Relaxed structures: Ta3VO8

Biaxial strain was applied to Ta3VO8 in the (001) plane. Positive strain is tensile. Indices refer to the conventional cell of the ordered crystal (P2/m). On the tetragonal axes of the simpler crystal in which V and Ta aren't told apart, (001) is of the type {100}. The atoms and the rest of the lattice relaxed, so that the only stress is the imposed one.

Ta3VO8 (P2/m), spin-polarized, relaxed in r2SCAN (VASP) (doubtful):
{"group": "P2/m", "cell": {"a": 4.774, "b": 3.032, "c": 9.626, "beta": 90.0}, "sites": [["O", "2m", 0.2004, 0, 0.6552], ["O", "2m", 0.2034, 0, 0.1479], ["O", "2n", 0.2923, 0.5, 0.8999], ["O", "2n", 0.2943, 0.5, 0.3975], ["Ta", "1d", 0.5, 0, 0], ["Ta", "2n", 0.0119, 0.5, 0.2624], ["V", "1g", 0.5, 0, 0.5]]}

Ta3VO8 (P2/m), -2% biaxial strain in the (001) plane, spin-polarized, relaxed in PBE (VASP):
{"group": "P2/m", "cell": {"a": 4.737, "b": 2.94, "c": 9.931, "beta": 90.28}, "sites": [["O", "2m", 0.2162, 0, 0.1506], ["O", "2m", 0.2162, 0, 0.6524], ["O", "2n", 0.2796, 0.5, 0.901], ["O", "2n", 0.291, 0.5, 0.4022], ["Ta", "1d", 0.5, 0, 0], ["Ta", "2n", 0.0117, 0.5, 0.2624], ["V", "1g", 0.5, 0, 0.5]]}

Ta3VO8 (P2/m), -2% biaxial strain in the (001) plane, spin-polarized, relaxed in r2SCAN (VASP):
{"group": "P2/m", "cell": {"a": 4.677, "b": 2.972, "c": 9.852, "beta": 90.02}, "sites": [["O", "2m", 0.2136, 0, 0.1513], ["O", "2m", 0.2157, 0, 0.6583], ["O", "2n", 0.2805, 0.5, 0.9034], ["O", "2n", 0.286, 0.5, 0.4009], ["Ta", "1d", 0.5, 0, 0], ["Ta", "2n", 0.0115, 0.5, 0.2621], ["V", "1g", 0.5, 0, 0.5]]}

Ta3VO8 (P2/m), -1% biaxial strain in the (001) plane, spin-polarized, relaxed in PBE (VASP):
{"group": "P2/m", "cell": {"a": 4.786, "b": 2.97, "c": 9.825, "beta": 90.23}, "sites": [["O", "2m", 0.2094, 0, 0.6511], ["O", "2m", 0.2109, 0, 0.1491], ["O", "2n", 0.2854, 0.5, 0.8995], ["O", "2n", 0.2949, 0.5, 0.4004], ["Ta", "1d", 0.5, 0, 0], ["Ta", "2n", 0.0121, 0.5, 0.2625], ["V", "1g", 0.5, 0, 0.5]]}

Ta3VO8 (P2/m), -1% biaxial strain in the (001) plane, spin-polarized, relaxed in r2SCAN (VASP):
{"group": "P2/m", "cell": {"a": 4.725, "b": 3.002, "c": 9.746, "beta": 90.01}, "sites": [["O", "2m", 0.2076, 0, 0.6568], ["O", "2m", 0.2081, 0, 0.1495], ["O", "2n", 0.2866, 0.5, 0.9016], ["O", "2n", 0.2908, 0.5, 0.3988], ["Ta", "1d", 0.5, 0, 0], ["Ta", "2n", 0.0118, 0.5, 0.2621], ["V", "1g", 0.5, 0, 0.5]]}

Ta3VO8 (P2/m), +1% biaxial strain in the (001) plane, spin-polarized, relaxed in PBE (VASP):
{"group": "P2/m", "cell": {"a": 4.882, "b": 3.03, "c": 9.59, "beta": 90.17}, "sites": [["O", "2m", 0.1972, 0, 0.6488], ["O", "2m", 0.2021, 0, 0.1466], ["O", "2n", 0.2955, 0.5, 0.8967], ["O", "2n", 0.3003, 0.5, 0.3977], ["Ta", "1d", 0.5, 0, 0], ["Ta", "2n", 0.0123, 0.5, 0.2628], ["V", "1g", 0.5, 0, 0.5]]}

Ta3VO8 (P2/m), +1% biaxial strain in the (001) plane, spin-polarized, relaxed in r2SCAN (VASP) (doubtful):
{"group": "P2/m", "cell": {"a": 4.82, "b": 3.063, "c": 9.505, "beta": 90.0}, "sites": [["O", "2m", 0.1947, 0, 0.346], ["O", "2m", 0.199, 0, 0.8537], ["O", "2n", 0.2967, 0.5, 0.6036], ["O", "2n", 0.2985, 0.5, 0.1013], ["Ta", "1d", 0.5, 0, 0], ["Ta", "2n", 0.0121, 0.5, 0.7373], ["V", "1g", 0.5, 0, 0.5]]}

Ta3VO8 (P2/m), +2% biaxial strain in the (001) plane, spin-polarized, relaxed in PBE (VASP):
{"group": "P2/m", "cell": {"a": 4.931, "b": 3.06, "c": 9.472, "beta": 90.13}, "sites": [["O", "2m", 0.192, 0, 0.6481], ["O", "2m", 0.1985, 0, 0.1455], ["O", "2n", 0.3002, 0.5, 0.8957], ["O", "2n", 0.3018, 0.5, 0.3968], ["Ta", "1d", 0.5, 0, 0], ["Ta", "2n", 0.0123, 0.5, 0.2629], ["V", "1g", 0.5, 0, 0.5]]}

Ta3VO8 (P2/m), +2% biaxial strain in the (001) plane, other dimensions held, spin-polarized, relaxed in PBE (VASP):
{"group": "P2/m", "cell": {"a": 4.931, "b": 3.06, "c": 9.709, "beta": 90.2}, "sites": [["O", "2m", 0.1935, 0, 0.6517], ["O", "2m", 0.203, 0, 0.1469], ["O", "2n", 0.2975, 0.5, 0.8986], ["O", "2n", 0.2981, 0.5, 0.3969], ["Ta", "1d", 0.5, 0, 0], ["Ta", "2n", 0.015, 0.5, 0.2624], ["V", "1g", 0.5, 0, 0.5]]}

Ta3VO8 (P2/m), +2% biaxial strain in the (001) plane, other dimensions held, spin-polarized, relaxed in r2SCAN (VASP):
{"group": "P2/m", "cell": {"a": 4.868, "b": 3.093, "c": 9.628, "beta": 90.0}, "sites": [["O", "2m", 0.1922, 0, 0.3425], ["O", "2m", 0.1998, 0, 0.8544], ["O", "2n", 0.2938, 0.5, 0.6047], ["O", "2n", 0.3035, 0.5, 0.0984], ["Ta", "1d", 0.5, 0, 0], ["Ta", "2n", 0.0154, 0.5, 0.7375], ["V", "1g", 0.5, 0, 0.5]]}
